Relaxed structures: GdTaO4

In GdTaO4, one Ta atom in 8 was replaced by K or Zn. All runs used one cell of 48 atoms, in which the atoms and the lattice relaxed.

K substituting for Ta in GdTaO4 (C2/c), 1 in 8, spin-polarized, relaxed in PBEsol:
{"group": "C2", "cell": {"a": 15.706, "b": 11.131, "c": 7.678, "beta": 115.17}, "sites": [["Gd", "2a", 0, 0.9533, 0], ["Gd", "2b", 0, 0.4407, 0.5], ["Gd", "4c", 0.117, 0.6779, 0.87], ["Gd", "4c", 0.1283, 0.1863, 0.3696], ["Gd", "4c", 0.2446, 0.4418, 0.2318], ["K", "2b", 0, 0.9377, 0.5], ["O", "4c", 0.0119, 0.8199, 0.2333], ["O", "4c", 0.0154, 0.3391, 0.2472], ["O", "4c", 0.0234, 0.0973, 0.8007], ["O", "4c", 0.0272, 0.5984, 0.3326], ["O", "4c", 0.0968, 0.5125, 0.0452], ["O", "4c", 0.1231, 0.2946, 0.6415], ["O", "4c", 0.1257, 0.2719, 0.0826], ["O", "4c", 0.1277, 0.779, 0.153], ["O", "4c", 0.1317, 0.071, 0.6206], ["O", "4c", 0.1384, 0.7798, 0.6301], ["O", "4c", 0.1481, 0.0207, 0.2005], ["O", "4c", 0.1496, 0.5265, 0.6835], ["O", "4c", 0.2246, 0.6032, 0.4235], ["O", "4c", 0.2368, 0.1007, 0.9638], ["O", "4c", 0.2416, 0.8422, 0.0259], ["O", "4c", 0.2437, 0.3459, 0.5045], ["Ta", "2a", 0, 0.4003, 0], ["Ta", "4c", 0.1237, 0.7107, 0.3926], ["Ta", "4c", 0.1299, 0.1966, 0.8538], ["Ta", "4c", 0.2479, 0.4176, 0.7393]]}

K substituting for Ta in GdTaO4 (C2/c), 1 in 8, spin-polarized, relaxed in r2SCAN:
{"group": "C2", "cell": {"a": 16.199, "b": 11.284, "c": 7.618, "beta": 116.08}, "sites": [["Gd", "2a", 0, 0.9496, 0], ["Gd", "2b", 0, 0.4394, 0.5], ["Gd", "4c", 0.1207, 0.682, 0.8776], ["Gd", "4c", 0.1346, 0.1866, 0.3797], ["Gd", "4c", 0.2449, 0.4373, 0.2371], ["K", "2b", 0, 0.9349, 0.5], ["O", "4c", 0.0073, 0.8171, 0.2333], ["O", "4c", 0.014, 0.0982, 0.7932], ["O", "4c", 0.0174, 0.3369, 0.2397], ["O", "4c", 0.0229, 0.5942, 0.3271], ["O", "4c", 0.0981, 0.5124, 0.0509], ["O", "4c", 0.1177, 0.2942, 0.6492], ["O", "4c", 0.1191, 0.7762, 0.1571], ["O", "4c", 0.1303, 0.0655, 0.6303], ["O", "4c", 0.1351, 0.2714, 0.085], ["O", "4c", 0.1406, 0.7773, 0.6264], ["O", "4c", 0.1485, 0.0228, 0.1945], ["O", "4c", 0.1508, 0.5262, 0.6978], ["O", "4c", 0.2204, 0.6034, 0.4314], ["O", "4c", 0.2257, 0.854, 0.0135], ["O", "4c", 0.2304, 0.109, 0.9347], ["O", "4c", 0.2364, 0.3493, 0.5064], ["Ta", "2a", 0, 0.4103, 0], ["Ta", "4c", 0.1177, 0.1932, 0.8481], ["Ta", "4c", 0.1195, 0.7004, 0.3902], ["Ta", "4c", 0.2488, 0.425, 0.7439]]}

Zn substituting for Ta in GdTaO4 (C2/c), 1 in 8, spin-polarized, relaxed in PBEsol:
{"group": "C2", "cell": {"a": 15.625, "b": 10.989, "c": 7.748, "beta": 116.58}, "sites": [["Gd", "2a", 0, 0.9428, 0], ["Gd", "2b", 0, 0.4436, 0.5], ["Gd", "4c", 0.124, 0.6825, 0.8733], ["Gd", "4c", 0.1265, 0.1796, 0.3755], ["Gd", "4c", 0.2489, 0.4444, 0.2492], ["O", "4c", 0.0038, 0.8413, 0.2725], ["O", "4c", 0.0048, 0.3428, 0.2367], ["O", "4c", 0.0243, 0.102, 0.8186], ["O", "4c", 0.0262, 0.604, 0.3245], ["O", "4c", 0.0989, 0.5222, 0.0518], ["O", "4c", 0.1055, 0.0245, 0.5548], ["O", "4c", 0.1191, 0.2797, 0.6379], ["O", "4c", 0.123, 0.7846, 0.1396], ["O", "4c", 0.127, 0.282, 0.1074], ["O", "4c", 0.1461, 0.7736, 0.63], ["O", "4c", 0.1492, 0.5197, 0.6985], ["O", "4c", 0.1508, 0.0243, 0.1922], ["O", "4c", 0.2232, 0.605, 0.4245], ["O", "4c", 0.2241, 0.1014, 0.9283], ["O", "4c", 0.243, 0.3459, 0.5147], ["O", "4c", 0.2481, 0.8412, 0.0168], ["Ta", "2a", 0, 0.4111, 0], ["Ta", "4c", 0.1241, 0.7185, 0.3808], ["Ta", "4c", 0.1242, 0.2121, 0.8738], ["Ta", "4c", 0.2495, 0.9122, 0.2482], ["Zn", "2b", 0, 0.9156, 0.5]]}

Zn substituting for Ta in GdTaO4 (C2/c), 1 in 8, spin-polarized, relaxed in r2SCAN:
{"group": "C2", "cell": {"a": 15.707, "b": 11.095, "c": 7.787, "beta": 116.28}, "sites": [["Gd", "2a", 0, 0.9458, 0], ["Gd", "2b", 0, 0.4441, 0.5], ["Gd", "4c", 0.1243, 0.682, 0.8748], ["Gd", "4c", 0.1258, 0.1835, 0.3728], ["Gd", "4c", 0.247, 0.4439, 0.2457], ["O", "4c", 0.0026, 0.8413, 0.2655], ["O", "4c", 0.0048, 0.345, 0.234], ["O", "4c", 0.0256, 0.1051, 0.8177], ["O", "4c", 0.0259, 0.6041, 0.3233], ["O", "4c", 0.0985, 0.5223, 0.0529], ["O", "4c", 0.1011, 0.0182, 0.5504], ["O", "4c", 0.1177, 0.2777, 0.637], ["O", "4c", 0.1226, 0.7831, 0.142], ["O", "4c", 0.1285, 0.2825, 0.1074], ["O", "4c", 0.1387, 0.777, 0.6206], ["O", "4c", 0.1502, 0.5188, 0.6987], ["O", "4c", 0.1509, 0.0233, 0.195], ["O", "4c", 0.2228, 0.1031, 0.924], ["O", "4c", 0.2238, 0.6078, 0.4265], ["O", "4c", 0.2425, 0.3478, 0.5137], ["O", "4c", 0.2473, 0.8427, 0.0189], ["Ta", "2a", 0, 0.4133, 0], ["Ta", "4c", 0.1232, 0.7153, 0.3769], ["Ta", "4c", 0.1247, 0.2133, 0.8737], ["Ta", "4c", 0.2492, 0.9135, 0.2497], ["Zn", "2b", 0, 0.894, 0.5]]}
